Crystal record: SnCd6S3Te4 (Imm2)

SnCd6S3Te4 was modelled from SnGe6S3Te4 (Cm; itself made from GeTe by substitution) by replacing Ge by Cd.

Method
Our DFT code relaxed the cell in PBEsol, with our DFT code's soft PAW datasets, plane waves to 420 eV, Gaussian smearing of 0.1 eV. A copy was also relaxed with the machine-learned potential PET-MAD-S 1.6.

Computing times, on virtual CPUs of a shared AMD EPYC server
Method | k-points | One run
PBEsol (our DFT code) | 8×8×8 | 4.6 min on 2 CPUs
PET-MAD-S 1.6 | n/a | under 1 s on 1 CPU
One run is the wall time to compute the 14-atom cell from scratch, at fixed geometry with those k-points, plus any analysis of its bands, orbitals and charges, which differs between methods.

An atom moved by 1.0 Å as the cell relaxed, so its bonds may not be those that it was built with. The formation energy's elemental references include the S8 molecule. The density of states is a broadened average over interpolated bands, and can be 20% or more from the value at the Fermi level itself.

Structure
data_SnCd6S3Te4
_symmetry_space_group_name_H-M 'Imm2'
_symmetry_Int_Tables_number 44
_cell_length_a 5.573
_cell_length_b 29.638
_cell_length_c 4.275
_cell_angle_alpha 90
_cell_angle_beta 90
_cell_angle_gamma 90
loop_
_atom_site_label
_atom_site_fract_x
_atom_site_fract_y
_atom_site_fract_z
S1 0 0.1439 0.4101
S2 0 0 0.4849
Cd1 0 0.1959 0.9158
Cd2 0 0.3481 0.9645
Cd3 0 0.0681 0.1231
Sn1 0.5 0 0.4584
Te1 0 0.2816 0.4841
Te2 0 0.4231 0.4102

Properties
Method | Formation energy (eV/atom) | Volume per atom (Å³) | Bulk modulus (GPa) | Density of states within 0.4 eV of E_F (states/eV per atom)
PBEsol | −0.353 | 25.22 | n/a | 0.13
PET-MAD-S 1.6 | −0.500 | 26.58 | 37 | n/a

It has no band gap in PBEsol. r2SCAN in our DFT code has no result, as it relaxes the parent to another structure. r2SCAN in the program VASP has no result, as its relaxation didn't settle in 14 steps.

Stability
At 0 K, PET-MAD-S 1.6 finds no imaginary vibration in a supercell of 56 atoms.